Relaxed structures: SrCa2Te3

The amount of P in SrCa2Te3 was varied, by putting it in place of one Te atom (next to 6 Ca) in cells of 24 and 12 atoms. In each cell the atoms and the lattice relaxed.

SrCa2Te3 (P-3m1), relaxed in mBEEF (VASP):
{"group": "P-3m1", "cell": {"a": 4.628, "c": 11.31}, "sites": [["Ca", "2d", "1/3", "2/3", 0.6623], ["Sr", "1a", 0, 0, 0], ["Te", "1b", 0, 0, 0.5], ["Te", "2d", "1/3", "2/3", 0.1769]]}

P substituting for Te (next to 6 Ca) in SrCa2Te3 (P-3m1), 8.33% P, spin-polarized, relaxed in HSE06 (our DFT code):
{"group": "P-3m1", "cell": {"a": 9.176, "c": 11.035}, "sites": [["Ca", "2d", "1/3", "2/3", 0.3382], ["Ca", "6i", 0.1633, 0.3266, 0.6534], ["P", "1b", 0, 0, 0.5], ["Sr", "1a", 0, 0, 0], ["Sr", "3e", 0, 0.5, 0], ["Te", "2d", "1/3", "2/3", 0.8193], ["Te", "3f", 0, 0.5, 0.5], ["Te", "6i", 0.1654, 0.3308, 0.1805]]}

P substituting for Te (next to 6 Ca) in SrCa2Te3 (P-3m1), 8.33% P, spin-polarized, relaxed in PBEsol (our DFT code):
{"group": "P-3m1", "cell": {"a": 8.989, "c": 10.988}, "sites": [["Ca", "2d", "1/3", "2/3", 0.3392], ["Ca", "6i", 0.1575, 0.315, 0.6522], ["P", "1b", 0, 0, 0.5], ["Sr", "1a", 0, 0, 0], ["Sr", "3e", 0, 0.5, 0], ["Te", "2d", "1/3", "2/3", 0.8149], ["Te", "3f", 0, 0.5, 0.5], ["Te", "6i", 0.1667, 0.3334, 0.1785]]}

P substituting for Te (next to 6 Ca) in SrCa2Te3 (P-3m1), 8.33% P, spin-polarized, relaxed in r2SCAN (our DFT code):
{"group": "P-3m1", "cell": {"a": 9.181, "c": 11.043}, "sites": [["Ca", "2d", "1/3", "2/3", 0.3386], ["Ca", "6i", 0.1629, 0.3258, 0.6532], ["P", "1b", 0, 0, 0.5], ["Sr", "1a", 0, 0, 0], ["Sr", "3e", 0, 0.5, 0], ["Te", "2d", "1/3", "2/3", 0.8191], ["Te", "3f", 0, 0.5, 0.5], ["Te", "6i", 0.1655, 0.331, 0.1805]]}

P substituting for Te (next to 6 Ca) in SrCa2Te3 (P-3m1), 16.7% P, spin-polarized, relaxed in HSE06 (our DFT code):
12
Lattice="2.2894 -3.9654 0 2.2894 3.9654 0 0 0 21.7107" pbc="T T T"
Sr 0 0 0.196
Te 2.289 1.322 2.188
Ca 2.289 -1.322 4.009
P 0 0 5.428
Ca 2.289 1.322 6.846
Te 2.289 -1.322 8.667
Sr 0 0 10.66
Te 2.289 1.322 12.657
Ca 2.289 -1.322 14.463
Te 0 0 16.283
Ca 2.289 1.322 18.103
Te 2.289 -1.322 19.909

P substituting for Te (next to 6 Ca) in SrCa2Te3 (P-3m1), 16.7% P, spin-polarized, relaxed in PBEsol (our DFT code):
12
Lattice="2.2537 -3.9036 0 2.2537 3.9036 0 0 0 21.4502" pbc="T T T"
Sr 0 0 0.202
Te 2.254 1.301 2.166
Ca 2.254 -1.301 3.981
P 0 0 5.363
Ca 2.254 1.301 6.744
Te 2.254 -1.301 8.559
Sr 0 0 10.523
Te 2.254 1.301 12.512
Ca 2.254 -1.301 14.29
Te 0 0 16.088
Ca 2.254 1.301 17.885
Te 2.254 -1.301 19.664

P substituting for Te (next to 6 Ca) in SrCa2Te3 (P-3m1), 16.7% P, spin-polarized, relaxed in r2SCAN (our DFT code):
12
Lattice="2.29 -3.9664 0 2.29 3.9664 0 0 0 21.7414" pbc="T T T"
Sr 0 0 0.195
Te 2.29 1.322 2.192
Ca 2.29 -1.322 4.017
P 0 0 5.435
Ca 2.29 1.322 6.853
Te 2.29 -1.322 8.679
Sr 0 0 10.676
Te 2.29 1.322 12.678
Ca 2.29 -1.322 14.486
Te 0 0 16.306
Ca 2.29 1.322 18.127
Te 2.29 -1.322 19.934

P substituting for Te (next to 6 Ca) in SrCa2Te3 (P-3m1), 16.7% P, spin-polarized, relaxed in mBEEF (VASP):
12
Lattice="2.3073 -3.9963 0 2.3073 3.9963 0 0 0 21.9618" pbc="T T T"
Sr 0 0 0.207
Te 2.307 1.332 2.213
Ca 2.307 -1.332 4.061
P 0 0 5.49
Ca 2.307 1.332 6.92
Te 2.307 -1.332 8.768
Sr 0 0 10.774
Te 2.307 1.332 12.786
Ca 2.307 -1.332 14.612
Te 0 0 16.471
Ca 2.307 1.332 18.33
Te 2.307 -1.332 20.157
